Relaxed structures: Hf2Ni2AlAs

A uniaxial stress strained Hf2Ni2AlAs along [001]. Positive strain is tensile. Indices refer to the conventional cell of the ordered crystal (I-42d). The atoms and the rest of the lattice relaxed, so that the only stress is the imposed one.

Hf2Ni2AlAs (I-42d), relaxed in r2SCAN+rVV10:
{"group": "I-42d", "cell": {"a": 5.823, "c": 11.706}, "sites": [["Al", "4a", 0, 0, 0], ["As", "4b", 0, 0, 0.5], ["Hf", "8c", 0, 0, 0.2463], ["Ni", "8d", 0.246, 0.75, 0.625]]}

Hf2Ni2AlAs (I-42d), -1% uniaxial strain along [001], relaxed in HSE06:
{"group": "I-42d", "cell": {"a": 5.852, "c": 11.625}, "sites": [["Al", "4a", 0, 0, 0], ["As", "4b", 0, 0, 0.5], ["Hf", "8c", 0, 0, 0.2465], ["Ni", "8d", 0.2451, 0.75, 0.625]]}

Hf2Ni2AlAs (I-42d), -1% uniaxial strain along [001], relaxed in PBEsol:
{"group": "I-42d", "cell": {"a": 5.828, "c": 11.563}, "sites": [["Al", "4a", 0, 0, 0], ["As", "4b", 0, 0, 0.5], ["Hf", "8c", 0, 0, 0.247], ["Ni", "8d", 0.2456, 0.75, 0.625]]}

Hf2Ni2AlAs (I-42d), -1% uniaxial strain along [001], relaxed in r2SCAN:
{"group": "I-42d", "cell": {"a": 5.855, "c": 11.625}, "sites": [["Al", "4a", 0, 0, 0], ["As", "4b", 0, 0, 0.5], ["Hf", "8c", 0, 0, 0.2466], ["Ni", "8d", 0.2465, 0.75, 0.625]]}

Hf2Ni2AlAs (I-42d), -1% uniaxial strain along [001], relaxed in r2SCAN+rVV10:
{"group": "I-42d", "cell": {"a": 5.838, "c": 11.589}, "sites": [["Al", "4a", 0, 0, 0], ["As", "4b", 0, 0, 0.5], ["Hf", "8c", 0, 0, 0.2467], ["Ni", "8d", 0.2462, 0.75, 0.625]]}

Hf2Ni2AlAs (I-42d), +1% uniaxial strain along [001], relaxed in HSE06:
{"group": "I-42d", "cell": {"a": 5.822, "c": 11.86}, "sites": [["Al", "4a", 0, 0, 0], ["As", "4b", 0, 0, 0.5], ["Hf", "8c", 0, 0, 0.2457], ["Ni", "8d", 0.2446, 0.75, 0.625]]}

Hf2Ni2AlAs (I-42d), +1% uniaxial strain along [001], relaxed in PBEsol:
{"group": "I-42d", "cell": {"a": 5.797, "c": 11.796}, "sites": [["Al", "4a", 0, 0, 0], ["As", "4b", 0, 0, 0.5], ["Hf", "8c", 0, 0, 0.2462], ["Ni", "8d", 0.2451, 0.75, 0.625]]}

Hf2Ni2AlAs (I-42d), +1% uniaxial strain along [001], relaxed in r2SCAN:
{"group": "I-42d", "cell": {"a": 5.825, "c": 11.86}, "sites": [["Al", "4a", 0, 0, 0], ["As", "4b", 0, 0, 0.5], ["Hf", "8c", 0, 0, 0.2458], ["Ni", "8d", 0.246, 0.75, 0.625]]}

Hf2Ni2AlAs (I-42d), +1% uniaxial strain along [001], relaxed in r2SCAN+rVV10:
{"group": "I-42d", "cell": {"a": 5.809, "c": 11.823}, "sites": [["Al", "4a", 0, 0, 0], ["As", "4b", 0, 0, 0.5], ["Hf", "8c", 0, 0, 0.2459], ["Ni", "8d", 0.2458, 0.75, 0.625]]}

Hf2Ni2AlAs (I-42d), +2% uniaxial strain along [001], relaxed in HSE06:
{"group": "I-42d", "cell": {"a": 5.808, "c": 11.977}, "sites": [["Al", "4a", 0, 0, 0], ["As", "4b", 0, 0, 0.5], ["Hf", "8c", 0, 0, 0.2453], ["Ni", "8d", 0.2443, 0.75, 0.625]]}

Hf2Ni2AlAs (I-42d), +2% uniaxial strain along [001], relaxed in PBEsol:
{"group": "I-42d", "cell": {"a": 5.783, "c": 11.913}, "sites": [["Al", "4a", 0, 0, 0], ["As", "4b", 0, 0, 0.5], ["Hf", "8c", 0, 0, 0.2458], ["Ni", "8d", 0.2448, 0.75, 0.625]]}

Hf2Ni2AlAs (I-42d), +2% uniaxial strain along [001], relaxed in r2SCAN:
{"group": "I-42d", "cell": {"a": 5.811, "c": 11.977}, "sites": [["Al", "4a", 0, 0, 0], ["As", "4b", 0, 0, 0.5], ["Hf", "8c", 0, 0, 0.2454], ["Ni", "8d", 0.2458, 0.75, 0.625]]}

Hf2Ni2AlAs (I-42d), +2% uniaxial strain along [001], relaxed in r2SCAN+rVV10:
{"group": "I-42d", "cell": {"a": 5.794, "c": 11.941}, "sites": [["Al", "4a", 0, 0, 0], ["As", "4b", 0, 0, 0.5], ["Hf", "8c", 0, 0, 0.2455], ["Ni", "8d", 0.2455, 0.75, 0.625]]}

Hf2Ni2AlAs (I-42d), +2% uniaxial strain along [001], other dimensions held, relaxed in HSE06:
{"group": "I-42d", "cell": {"a": 5.837, "c": 11.977}, "sites": [["Al", "4a", 0, 0, 0], ["As", "4b", 0, 0, 0.5], ["Hf", "8c", 0, 0, 0.2454], ["Ni", "8d", 0.2446, 0.75, 0.625]]}

Hf2Ni2AlAs (I-42d), +2% uniaxial strain along [001], other dimensions held, relaxed in PBEsol:
{"group": "I-42d", "cell": {"a": 5.812, "c": 11.913}, "sites": [["Al", "4a", 0, 0, 0], ["As", "4b", 0, 0, 0.5], ["Hf", "8c", 0, 0, 0.2459], ["Ni", "8d", 0.2451, 0.75, 0.625]]}

Hf2Ni2AlAs (I-42d), +2% uniaxial strain along [001], other dimensions held, relaxed in r2SCAN:
{"group": "I-42d", "cell": {"a": 5.84, "c": 11.977}, "sites": [["Al", "4a", 0, 0, 0], ["As", "4b", 0, 0, 0.5], ["Hf", "8c", 0, 0, 0.2455], ["Ni", "8d", 0.2461, 0.75, 0.625]]}

Hf2Ni2AlAs (I-42d), +2% uniaxial strain along [001], other dimensions held, relaxed in r2SCAN+rVV10:
{"group": "I-42d", "cell": {"a": 5.823, "c": 11.941}, "sites": [["Al", "4a", 0, 0, 0], ["As", "4b", 0, 0, 0.5], ["Hf", "8c", 0, 0, 0.2456], ["Ni", "8d", 0.2458, 0.75, 0.625]]}
